CaZn3Ge (I4mm)

CaZn3Ge was derived from CaGa3Ge (Cm) by replacing Ga by Zn.

The geometry is from PBEsol (our DFT code, 420 eV cutoff) under symmetry constraints. Values from the machine-learned potential PET-OMat-S follow a separate relaxation.

Computing times, on virtual CPUs of a shared AMD EPYC server
Method | k-points | One run
PBEsol (our DFT code) | 9×9×6 | 50 s on 1 CPU
r2SCAN (our DFT code) | 9×9×6 | 82 s on 1 CPU
mBEEF (VASP) | 9×9×6 | not given
HSE06 (our DFT code) | 7×7×5 | 93 s on 2 CPUs
PET-OMat-S | n/a | under 1 s on 1 CPU
One run is the wall time to compute the 5-atom cell from scratch, at fixed geometry with those k-points, plus any analysis of its bands, orbitals and charges, which differs between methods.

The cell's proportions changed by 25% as it relaxed. The plasma energy is the unscreened one, from the bands' slopes on the Fermi surface, which was sampled on a fine grid of its own, and not on the k-mesh. It is not the plasmon's energy, which is shifted by transitions between bands. Among metals that have been measured, Drude fits to optical data mostly come within 10% of such values for simple and noble metals. They are up to about 40% lower for transition metals and their compounds, and lower still for strongly correlated ones. The mean over directions is a root mean square. The resistivity is only the part that phonons cause in a perfect, ordered crystal, by the Boltzmann equation with harmonic phonons and no thermal expansion. In tests, half of 74 compounds measured 1.1 to 2 times r2SCAN's value, or 1.2 to 2.1 times PBEsol's, in part from their defects. A quarter measured more, carbides often several times as much, and a few about a third less than was computed. The mean over directions is the inverse of the mean conductivity, and is near a polycrystal's value.

The crystal is tetragonal (I4mm). Its primitive cell in extended XYZ format, in Å:
5
Lattice="2.8717 -2.8911 -0.3344 2.8717 2.8911 -0.3344 -2.2465 0 5.7043" pbc="T T T"
Ca 0.049 0 0.035
Zn 0.528 0 4.152
Zn 1.794 -1.446 2.528
Zn 1.794 1.446 2.528
Ge 3.056 0 0.864

At 0 K, PBEsol finds no imaginary vibration in a supercell of 320 atoms.

Property | Method and value
Formation energy (eV/atom) | PBEsol gives −0.353, PET-OMat-S gives −0.339
Volume per atom (Å³) | PBEsol gives 18.08, PET-OMat-S gives 19.14
Resistivity from phonons at 300 K (mean over directions), in μΩ cm | PBEsol gives 12.4
Drude plasma energy (mean over directions), in eV | PBEsol gives 5.57

It has no band gap in PBEsol, and the states at the Fermi level are mainly Ge p and Zn p. It has none in HSE06 either.